Relaxed structures: Sc2Ga2GeO8

One point defect at a time was put into Sc2Ga2GeO8: O vacancy (next to 3 Ga and 1 Sc); O vacancy (next to 2 Ga and 1 Ge); Sc vacancy. The perfect cell has 26 atoms. Its lattice was held, and the atoms relaxed.

Sc2Ga2GeO8 (C2/m), relaxed in HSE06:
{"group": "C2/m", "cell": {"a": 11.439, "b": 3.005, "c": 9.881, "beta": 122.63}, "sites": [["Ga", "4i", 0.2409, 0, 0.6274], ["Ge", "2a", 0, 0, 0], ["O", "4i", 0.0957, 0.5, 0.9786], ["O", "4i", 0.1117, 0, 0.2318], ["O", "4i", 0.133, 0, 0.7168], ["O", "4i", 0.1481, 0.5, 0.4813], ["Sc", "4i", 0.0371, 0.5, 0.7428]]}

Sc2Ga2GeO8 (C2/m), relaxed in PBEsol:
{"group": "C2/m", "cell": {"a": 11.416, "b": 3.008, "c": 9.905, "beta": 122.68}, "sites": [["Ga", "4i", 0.2415, 0, 0.6275], ["Ge", "2a", 0, 0, 0], ["O", "4i", 0.0975, 0.5, 0.9792], ["O", "4i", 0.1115, 0, 0.2329], ["O", "4i", 0.1341, 0, 0.7184], ["O", "4i", 0.1468, 0.5, 0.4811], ["Sc", "4i", 0.0378, 0.5, 0.7433]]}

Sc2Ga2GeO8 (C2/m), relaxed in r2SCAN+rVV10:
{"group": "C2/m", "cell": {"a": 11.38, "b": 3.0, "c": 9.898, "beta": 122.99}, "sites": [["Ga", "4i", 0.2416, 0, 0.627], ["Ge", "2a", 0, 0, 0], ["O", "4i", 0.0986, 0.5, 0.9816], ["O", "4i", 0.1108, 0, 0.2321], ["O", "4i", 0.1355, 0, 0.7182], ["O", "4i", 0.1468, 0.5, 0.4808], ["Sc", "4i", 0.0396, 0.5, 0.7451]]}

A neutral O vacancy (next to 3 Ga and 1 Sc) in Sc2Ga2GeO8 (C2/m), 26-atom cell, relaxed in HSE06:
25
Lattice="-5.7188 1.5024 0.0979 0 6.0097 0 -0.5343 -1.5024 -8.3134" pbc="T T T"
O -1.824 3.032 -8.251
O -1.784 0.018 -8.164
O -0.617 1.599 -6.468
O -0.571 4.427 -6.446
Sc -2.346 3.024 -6.249
Sc -2.115 -0.008 -6.1
O -3.532 4.565 -5.877
O -3.438 1.463 -5.833
Ga -5.293 4.365 -5.348
Ga -4.758 1.129 -4.567
O -1.26 3.063 -4.332
O -1.335 -0.036 -4.224
O -4.917 3 -3.944
Ga -1.04 1.518 -3.185
Ga -1.082 4.508 -3.044
O -2.737 1.553 -2.359
O -2.785 4.538 -2.326
Sc -4.008 3.043 -2.074
O -5.775 4.59 -1.893
Sc -3.936 6.057 -1.946
O -5.753 1.507 -1.833
O -4.56 3.063 -0.114
O -4.544 6.026 -0.052
Ge -0.048 0.03 -0.007
Ge -0.077 3.034 -0.031

A neutral O vacancy (next to 3 Ga and 1 Sc) in Sc2Ga2GeO8 (C2/m), 26-atom cell, relaxed in PBEsol:
25
Lattice="-5.707 1.5038 0.1085 0 6.0153 0 -0.5181 -1.5038 -8.3288" pbc="T T T"
O -1.817 3.042 -8.261
O -1.779 0.019 -8.18
O -0.606 1.596 -6.466
O -0.549 4.442 -6.439
Sc -2.34 3.024 -6.254
Sc -2.107 -0.003 -6.115
O -3.509 4.575 -5.885
O -3.435 1.463 -5.849
Ga -5.273 4.382 -5.336
Ga -4.773 1.115 -4.58
O -1.271 3.065 -4.342
O -1.323 -0.034 -4.241
O -4.89 3.007 -3.942
Ga -1.024 1.52 -3.185
Ga -1.069 4.513 -3.051
O -2.724 1.544 -2.352
O -2.773 4.544 -2.322
Sc -3.987 3.041 -2.074
O -5.753 4.59 -1.894
Sc -3.929 6.06 -1.945
O -5.731 1.505 -1.838
O -4.529 3.066 -0.106
Ge -0.042 0.032 -0.002
Ge -0.071 3.038 -0.024
O -4.511 6.032 -0.04

A neutral O vacancy (next to 3 Ga and 1 Sc) in Sc2Ga2GeO8 (C2/m), 26-atom cell, relaxed in r2SCAN:
25
Lattice="-5.7161 1.503 0.1121 0 6.0118 0 -0.5134 -1.503 -8.3152" pbc="T T T"
O -1.808 3.037 -8.254
O -1.768 0.018 -8.171
O -0.599 1.596 -6.465
O -0.545 4.434 -6.439
Sc -2.344 3.023 -6.248
Sc -2.109 -0.006 -6.104
O -3.524 4.568 -5.873
O -3.444 1.462 -5.835
Ga -5.282 4.372 -5.328
Ga -4.766 1.121 -4.566
O -1.26 3.062 -4.332
O -1.326 -0.032 -4.226
O -4.9 3 -3.934
Ga -1.022 1.52 -3.176
Ga -1.067 4.512 -3.047
O -2.716 1.55 -2.346
O -2.767 4.541 -2.323
Sc -3.987 3.042 -2.059
O -5.768 4.588 -1.88
Sc -3.926 6.059 -1.94
O -5.746 1.51 -1.821
O -4.544 3.065 -0.093
Ge -0.043 0.032 -0.004
Ge -0.072 3.035 -0.027
O -4.53 6.028 -0.036

A neutral O vacancy (next to 3 Ga and 1 Sc) in Sc2Ga2GeO8 (C2/m), 26-atom cell, relaxed in r2SCAN+rVV10:
25
Lattice="-5.6884 1.4998 0.1278 0 5.9993 0 -0.4877 -1.4998 -8.2933" pbc="T T T"
O -1.743 0.018 -8.158
O -1.78 3.034 -8.236
O -0.582 1.591 -6.444
O -0.524 4.43 -6.415
Sc -2.326 3.015 -6.234
Sc -2.092 -0.003 -6.094
O -3.43 1.459 -5.821
O -3.494 4.561 -5.848
Ga -5.244 4.365 -5.289
Ga -4.745 1.115 -4.549
O -1.252 3.051 -4.321
O -1.307 -0.03 -4.221
O -4.859 2.992 -3.907
Ga -1.004 1.515 -3.163
Ga -1.048 4.501 -3.044
O -2.688 1.545 -2.329
O -2.74 4.534 -2.313
Sc -3.953 3.035 -2.034
O -5.726 4.576 -1.859
Sc -3.896 6.046 -1.918
O -5.705 1.508 -1.8
O -4.51 3.059 -0.066
Ge -0.039 0.032 -0.001
Ge -0.069 3.029 -0.025
O -4.498 6.015 -0.01

A neutral O vacancy (next to 2 Ga and 1 Ge) in Sc2Ga2GeO8 (C2/m), 26-atom cell, relaxed in HSE06:
25
Lattice="-5.7188 1.5024 0.0979 0 6.0097 0 -0.5343 -1.5024 -8.3134" pbc="T T T"
O -1.79 0.104 -8.123
O -1.783 2.907 -8.13
Ge -6.212 6.004 -8.022
O -0.431 1.506 -6.363
Sc -2.326 0.023 -6.191
Sc -2.308 2.982 -6.197
O -3.552 1.507 -5.906
O -3.524 4.503 -5.93
Ga -5.205 1.565 -5.078
Ga -5.181 4.445 -5.078
O -1.299 3.022 -4.357
O -1.304 -0.017 -4.348
O -4.913 6.012 -3.985
O -4.885 3.001 -3.873
Ga -1.04 4.509 -3.086
Ga -1.008 1.491 -3.038
O -2.75 4.519 -2.36
O -2.732 1.49 -2.35
Sc -3.993 6.015 -2.078
Sc -3.934 2.999 -2.011
O -5.817 4.512 -1.88
O -5.794 1.502 -1.805
O -4.514 3.067 -0.092
O -4.507 5.949 -0.121
Ge -0.02 3.007 -0.02

A neutral O vacancy (next to 2 Ga and 1 Ge) in Sc2Ga2GeO8 (C2/m), 26-atom cell, relaxed in PBEsol:
25
Lattice="-5.707 1.5038 0.1085 0 6.0153 0 -0.5181 -1.5038 -8.3288" pbc="T T T"
O -1.78 0.091 -8.137
O -1.774 2.92 -8.143
Ge -6.177 6.011 -8.025
O -0.438 1.506 -6.373
Sc -2.316 0.024 -6.199
Sc -2.302 2.983 -6.205
O -3.511 4.509 -5.951
O -3.541 1.507 -5.927
Ga -5.199 1.556 -5.087
Ga -5.173 4.459 -5.089
O -1.314 -0.017 -4.351
O -1.308 3.026 -4.361
O -4.884 6.018 -3.973
O -4.861 3.004 -3.882
Ga -1.025 4.514 -3.083
Ga -0.998 1.494 -3.049
O -2.718 1.493 -2.336
O -2.735 4.522 -2.344
Sc -3.971 6.021 -2.067
Sc -3.924 3.002 -2.012
O -5.792 4.515 -1.875
O -5.767 1.503 -1.801
O -4.478 3.073 -0.081
O -4.472 5.952 -0.107
Ge -0.014 3.01 -0.019

A neutral O vacancy (next to 2 Ga and 1 Ge) in Sc2Ga2GeO8 (C2/m), 26-atom cell, relaxed in r2SCAN:
25
Lattice="-5.7161 1.503 0.1121 0 6.0118 0 -0.5134 -1.503 -8.3152" pbc="T T T"
O -1.778 0.103 -8.132
O -1.77 2.909 -8.139
Ge -6.186 6.006 -8.005
O -0.421 1.505 -6.366
Sc -2.318 0.024 -6.193
Sc -2.303 2.982 -6.199
O -3.548 1.507 -5.905
O -3.52 4.506 -5.929
Ga -5.199 1.561 -5.07
Ga -5.175 4.45 -5.071
O -1.296 3.024 -4.354
O -1.3 -0.017 -4.344
O -4.895 6.014 -3.971
O -4.87 3.002 -3.867
Ga -1.024 4.511 -3.081
Ga -0.993 1.492 -3.04
O -2.712 1.49 -2.341
O -2.731 4.52 -2.348
Sc -3.974 6.017 -2.061
Sc -3.92 3 -1.998
O -5.806 4.513 -1.865
O -5.783 1.502 -1.79
O -4.499 3.071 -0.072
O -4.492 5.948 -0.1
Ge -0.019 3.008 -0.02

A neutral O vacancy (next to 2 Ga and 1 Ge) in Sc2Ga2GeO8 (C2/m), 26-atom cell, relaxed in r2SCAN+rVV10:
25
Lattice="-5.6884 1.4998 0.1278 0 5.9993 0 -0.4877 -1.4998 -8.2933" pbc="T T T"
O -1.753 0.097 -8.123
O -1.746 2.907 -8.13
Ge -6.135 5.994 -7.967
O -0.415 1.502 -6.35
Sc -2.293 0.023 -6.182
Sc -2.28 2.977 -6.188
O -3.52 1.503 -5.887
O -3.493 4.497 -5.908
Ga -5.162 1.554 -5.043
Ga -5.139 4.445 -5.044
O -1.289 -0.017 -4.332
O -1.284 3.018 -4.342
O -4.856 6.002 -3.941
O -4.832 2.995 -3.843
Ga -1.008 4.503 -3.072
Ga -0.979 1.489 -3.037
O -2.687 1.489 -2.325
O -2.704 4.51 -2.329
Sc -3.891 2.993 -1.971
Sc -3.942 6.005 -2.032
O -5.741 1.499 -1.767
O -5.761 4.503 -1.843
O -4.461 5.938 -0.07
Ge -0.018 3.002 -0.02
O -4.469 3.062 -0.044

A neutral Sc vacancy in Sc2Ga2GeO8 (C2/m), 26-atom cell, spin-polarized, relaxed in HSE06:
25
Lattice="-5.7188 1.5024 0.0979 0 6.0097 0 -0.5343 -1.5024 -8.3134" pbc="T T T"
O -1.824 0.032 -8.152
O -1.728 2.993 -8.211
O -0.511 1.483 -6.406
O -0.572 4.542 -6.448
Sc -2.297 -0.007 -6.085
Sc -2.243 3.005 -6.104
O -3.519 1.523 -5.96
O -3.537 4.48 -6.005
Ga -5.204 1.486 -5.136
Ga -5.191 4.495 -5.131
O -1.321 -0.01 -4.262
O -1.312 2.975 -4.286
O -4.835 2.997 -3.951
O -4.868 5.996 -4.026
Ga -1.076 1.477 -3.075
Ga -0.684 4.512 -2.984
O -2.748 1.478 -2.163
O -2.483 4.457 -2.22
Sc -4.05 3.101 -2.091
O -0.14 0.109 -1.921
O -0.138 2.908 -1.923
Ge -0.06 0.095 -0.053
O -4.527 3.024 -0.093
Ge -0.047 2.935 -0.027
O -4.73 6.021 0.001

A neutral Sc vacancy in Sc2Ga2GeO8 (C2/m), 26-atom cell, spin-polarized, relaxed in PBEsol:
25
Lattice="-5.707 1.5038 0.1085 0 6.0153 0 -0.5181 -1.5038 -8.3288" pbc="T T T"
O -1.792 2.985 -8.265
O -1.808 0.047 -8.228
O -0.661 4.572 -6.485
O -0.559 1.479 -6.43
Sc -2.289 3.006 -6.163
Sc -2.339 -0.004 -6.094
O -3.56 1.527 -6.009
O -3.555 4.485 -5.989
Ga -5.248 1.491 -5.176
Ga -5.216 4.474 -5.131
O -1.396 -0.008 -4.253
O -1.346 2.971 -4.314
O -4.888 6.009 -4.073
O -4.855 2.974 -3.96
Ga -1.043 1.485 -3.074
Ga -0.702 4.504 -3.004
Sc -4.026 3.066 -2.068
O -2.384 4.23 -2.103
O -2.48 1.777 -1.891
O -5.695 4.447 -1.859
O -5.812 1.58 -1.847
O -4.528 3.008 -0.06
Ge -5.705 1.507 0.024
Ge -5.684 4.532 0.032
O -4.598 6.038 0.061

A neutral Sc vacancy in Sc2Ga2GeO8 (C2/m), 26-atom cell, spin-polarized, relaxed in r2SCAN:
25
Lattice="-5.7161 1.503 0.1121 0 6.0118 0 -0.5134 -1.503 -8.3152" pbc="T T T"
O -1.811 0.032 -8.172
O -1.727 2.993 -8.227
O -0.565 4.542 -6.451
O -0.506 1.484 -6.41
Sc -2.293 -0.007 -6.09
Sc -2.242 3.005 -6.107
O -3.521 1.522 -5.964
O -3.541 4.483 -6.016
Ga -5.197 1.49 -5.12
Ga -5.187 4.495 -5.12
O -1.318 -0.007 -4.26
O -1.31 2.974 -4.284
O -4.854 5.997 -4.012
O -4.81 3 -3.945
Ga -1.074 1.477 -3.052
Ga -0.679 4.513 -2.977
O -2.452 4.46 -2.19
O -2.721 1.481 -2.121
Sc -4.005 3.101 -2.079
O -0.12 0.106 -1.927
O -0.119 2.911 -1.929
Ge -0.05 0.09 -0.061
O -4.514 3.025 -0.071
Ge -0.039 2.941 -0.035
O -4.718 6.023 0.016

A neutral Sc vacancy in Sc2Ga2GeO8 (C2/m), 26-atom cell, spin-polarized, relaxed in r2SCAN+rVV10:
25
Lattice="-5.6884 1.4998 0.1278 0 5.9993 0 -0.4877 -1.4998 -8.2933" pbc="T T T"
O -1.788 0.031 -8.161
O -1.703 2.988 -8.218
O -0.497 1.482 -6.393
O -0.548 4.531 -6.432
Sc -2.271 -0.007 -6.078
Sc -2.221 2.999 -6.097
O -3.521 4.474 -6.01
O -3.496 1.519 -5.946
Ga -5.158 1.486 -5.085
Ga -5.15 4.487 -5.088
O -1.299 2.97 -4.269
O -1.302 -0.009 -4.249
O -4.806 5.983 -3.98
O -4.765 2.995 -3.92
Ga -1.066 1.473 -3.039
Ga -0.663 4.503 -2.966
O -2.428 4.463 -2.168
O -2.701 1.465 -2.092
Sc -3.969 3.097 -2.052
O -5.79 1.607 -1.796
O -5.794 4.402 -1.796
Ge -0.045 0.088 -0.061
Ge -0.037 2.935 -0.035
O -4.484 3.019 -0.043
O -4.685 6.009 0.031
